Relaxed structures: Zr2TiSe3Te3

In Zr2TiSe3Te3, every Zr atom was replaced by Mo, Sn or Hf. Each began in the structure of Zr2TiSe3Te3, and the atoms and the lattice relaxed within its symmetry.

Zr2TiSe3Te3 (P3m1), relaxed in r2SCAN+rVV10 (VASP):
{"group": "P3m1", "cell": {"a": 3.818, "c": 19.426}, "sites": [["Se", "1b", "1/3", "2/3", 0.0789], ["Se", "1b", "1/3", "2/3", 0.4179], ["Se", "1c", "2/3", "1/3", 0.9182], ["Te", "1b", "1/3", "2/3", 0.7549], ["Te", "1c", "2/3", "1/3", 0.2426], ["Te", "1c", "2/3", "1/3", 0.581], ["Ti", "1a", 0, 0, 0.668], ["Zr", "1a", 0, 0, 0.3401], ["Zr", "1a", 0, 0, 0.9986]]}

Mo2TiSe3Te3 (P3m1), unstable to distortion according to a learned potential, relaxed in rev-vdW-DF2 (VASP):
{"group": "P3m1", "cell": {"a": 3.483, "c": 19.658}, "sites": [["Mo", "1a", 0, 0, 0.3383], ["Mo", "1a", 0, 0, 0.9989], ["Se", "1b", "1/3", "2/3", 0.081], ["Se", "1b", "1/3", "2/3", 0.4189], ["Se", "1c", "2/3", "1/3", 0.9168], ["Te", "1b", "1/3", "2/3", 0.7623], ["Te", "1c", "2/3", "1/3", 0.2417], ["Te", "1c", "2/3", "1/3", 0.574], ["Ti", "1a", 0, 0, 0.6681]]}

Sn2TiSe3Te3 (P3m1), relaxed in r2SCAN+rVV10 (VASP):
{"group": "P3m1", "cell": {"a": 3.866, "c": 19.414}, "sites": [["Se", "1b", "1/3", "2/3", 0.0773], ["Se", "1b", "1/3", "2/3", 0.4217], ["Se", "1c", "2/3", "1/3", 0.9155], ["Sn", "1a", 0, 0, 0.3405], ["Sn", "1a", 0, 0, 0.9963], ["Te", "1b", "1/3", "2/3", 0.7538], ["Te", "1c", "2/3", "1/3", 0.2451], ["Te", "1c", "2/3", "1/3", 0.5819], ["Ti", "1a", 0, 0, 0.6678]]}

Sn2TiSe3Te3 (P3m1), relaxed in rev-vdW-DF2 (VASP):
{"group": "P3m1", "cell": {"a": 3.876, "c": 18.909}, "sites": [["Se", "1b", "1/3", "2/3", 0.08], ["Se", "1b", "1/3", "2/3", 0.4272], ["Se", "1c", "2/3", "1/3", 0.91], ["Sn", "1a", 0, 0, 0.3422], ["Sn", "1a", 0, 0, 0.9948], ["Te", "1b", "1/3", "2/3", 0.7564], ["Te", "1c", "2/3", "1/3", 0.2409], ["Te", "1c", "2/3", "1/3", 0.5802], ["Ti", "1a", 0, 0, 0.6684]]}

Hf2TiSe3Te3 (P3m1), relaxed in r2SCAN+rVV10 (VASP):
{"group": "P3m1", "cell": {"a": 3.791, "c": 19.52}, "sites": [["Hf", "1a", 0, 0, 0.3393], ["Hf", "1a", 0, 0, 0.999], ["Se", "1b", "1/3", "2/3", 0.0779], ["Se", "1b", "1/3", "2/3", 0.4159], ["Se", "1c", "2/3", "1/3", 0.9202], ["Te", "1b", "1/3", "2/3", 0.7551], ["Te", "1c", "2/3", "1/3", 0.2439], ["Te", "1c", "2/3", "1/3", 0.5808], ["Ti", "1a", 0, 0, 0.668]]}

Mo2TiSe3Te3 (P3m1), held on the lattice of Zr2TiSe3Te3, relaxed in r2SCAN+rVV10 (VASP):
{"group": "P3m1", "cell": {"a": 3.818, "c": 19.425}, "sites": [["Mo", "1a", 0, 0, 0.0019], ["Mo", "1a", 0, 0, 0.3367], ["Se", "1b", "1/3", "2/3", 0.0762], ["Se", "1b", "1/3", "2/3", 0.4079], ["Se", "1c", "2/3", "1/3", 0.9277], ["Te", "1b", "1/3", "2/3", 0.7552], ["Te", "1c", "2/3", "1/3", 0.2466], ["Te", "1c", "2/3", "1/3", 0.5801], ["Ti", "1a", 0, 0, 0.6678]]}

Mo2TiSe3Te3 (P3m1), held on the lattice of Zr2TiSe3Te3, relaxed in rev-vdW-DF2 (VASP):
{"group": "P3m1", "cell": {"a": 3.777, "c": 19.196}, "sites": [["Mo", "1a", 0, 0, 0.0025], ["Mo", "1a", 0, 0, 0.3357], ["Se", "1b", "1/3", "2/3", 0.0793], ["Se", "1b", "1/3", "2/3", 0.4099], ["Se", "1c", "2/3", "1/3", 0.9256], ["Te", "1b", "1/3", "2/3", 0.7582], ["Te", "1c", "2/3", "1/3", 0.2432], ["Te", "1c", "2/3", "1/3", 0.5775], ["Ti", "1a", 0, 0, 0.668]]}
